Cubic Ni3Pd from first principles

Ni3Pd was modelled from Ni (Fm-3m) by replacing 25% of the Ni by Pd in an ordered pattern.

Method
The geometry is from PBEsol (VASP, 450 eV cutoff) under symmetry constraints.

Computing times, on virtual CPUs of a shared server
Method | k-points | One run
PBEsol (VASP) | 10×10×10 | 46 s on 1 CPU
One run is the wall time to compute the 4-atom cell from scratch, at fixed geometry with those k-points, plus any analysis of its bands, orbitals and charges, which differs between methods.

The plasma energy is the unscreened one, from the bands' slopes on the Fermi surface, which was sampled on a fine grid of its own, and not on the k-mesh. It is not the plasmon's energy, which is shifted by transitions between bands. Among metals that have been measured, Drude fits to optical data mostly come within 10% of such values for simple and noble metals. They are up to about 40% lower for transition metals and their compounds, and lower still for strongly correlated ones. Bulk Ni3Pd was computed with parallel spins. At its relaxed geometry under PBEsol, the lower of two antiparallel starts ends about 65 meV per magnetic atom higher, and no other order was tried.

Structure
data_Ni3Pd
_symmetry_space_group_name_H-M 'Pm-3m'
_symmetry_Int_Tables_number 221
_cell_length_a 3.586
_cell_length_b 3.586
_cell_length_c 3.586
_cell_angle_alpha 90
_cell_angle_beta 90
_cell_angle_gamma 90
loop_
_atom_site_label
_atom_site_fract_x
_atom_site_fract_y
_atom_site_fract_z
Pd1 0 0 0
Ni1 0 0.5 0.5

Properties
Property | PBEsol
Formation energy (eV/atom) | 0.034
Spin moment per atom (μB) | 0.60
Volume per atom (Å³) | 11.52
Drude plasma energy (mean over directions), in eV | 7.00

It has no band gap in PBEsol, and the states at the Fermi level are mainly Ni d.

Experiment
The measured saturation moment per atom is 0.59 μB (quoted by Singh, 2002; on samples of about this composition whose sites are disordered; it includes the orbital moment), while PBEsol gives 0.60 μB.

Stability
At 0 K, PBEsol finds no imaginary vibration at the zone centre. In PBEsol it is unstable against its elements.